Relaxed structures: SnWO5

A uniaxial stress strained SnWO5 along [001]. Positive strain is tensile. Indices refer to the conventional cell of the ordered crystal (Pmn21). The atoms and the rest of the lattice relaxed, so that the only stress is the imposed one.

SnWO5 (Pmn21), unstable to distortion according to a learned potential, relaxed in PBEsol (VASP):
{"group": "Pmn2_1", "cell": {"a": 3.797, "b": 3.858, "c": 13.453}, "sites": [["O", "2a", 0, 0.0133, 0.3322], ["O", "2a", 0, 0.4797, 0.8498], ["O", "2a", 0, 0.4957, 0.1311], ["O", "2a", 0, 0.9888, 0.9869], ["O", "2a", 0, 0.9977, 0.7032], ["Sn", "2a", 0, 0.995, 0.1425], ["W", "2a", 0, 0.9426, 0.8543]]}

SnWO5 (Pmn21), -1.2% uniaxial strain along [001], relaxed in PBEsol (VASP):
{"group": "Pmn2_1", "cell": {"a": 3.816, "b": 3.864, "c": 13.291}, "sites": [["O", "2a", 0, 0.0181, 0.3314], ["O", "2a", 0, 0.4761, 0.8493], ["O", "2a", 0, 0.4954, 0.1344], ["O", "2a", 0, 0.9876, 0.9871], ["O", "2a", 0, 0.9971, 0.7017], ["Sn", "2a", 0, 0.9947, 0.143], ["W", "2a", 0, 0.9373, 0.8531]]}

SnWO5 (Pmn21), -2.4% uniaxial strain along [001], relaxed in PBEsol (VASP):
{"group": "Pmn2_1", "cell": {"a": 3.837, "b": 3.869, "c": 13.13}, "sites": [["O", "2a", 0, 0.023, 0.3307], ["O", "2a", 0, 0.4724, 0.8487], ["O", "2a", 0, 0.4953, 0.1375], ["O", "2a", 0, 0.9864, 0.9873], ["O", "2a", 0, 0.9963, 0.7002], ["Sn", "2a", 0, 0.9944, 0.1437], ["W", "2a", 0, 0.9322, 0.852]]}

SnWO5 (Pmn21), -3.6% uniaxial strain along [001], relaxed in PBEsol (VASP):
{"group": "Pmn2_1", "cell": {"a": 3.858, "b": 3.874, "c": 12.969}, "sites": [["O", "2a", 0, 0.0274, 0.3301], ["O", "2a", 0, 0.4689, 0.8481], ["O", "2a", 0, 0.4951, 0.1404], ["O", "2a", 0, 0.9855, 0.9875], ["O", "2a", 0, 0.9957, 0.6986], ["Sn", "2a", 0, 0.994, 0.1445], ["W", "2a", 0, 0.927, 0.8509]]}

SnWO5 (Pmn21), -3.6% uniaxial strain along [001], other dimensions held, relaxed in PBEsol (VASP):
{"group": "Pmn2_1", "cell": {"a": 3.797, "b": 3.858, "c": 12.969}, "sites": [["O", "2a", 0, 0.0261, 0.3301], ["O", "2a", 0, 0.4653, 0.8487], ["O", "2a", 0, 0.4939, 0.1394], ["O", "2a", 0, 0.9838, 0.9878], ["O", "2a", 0, 0.9951, 0.6992], ["Sn", "2a", 0, 0.9926, 0.1434], ["W", "2a", 0, 0.9247, 0.8515]]}
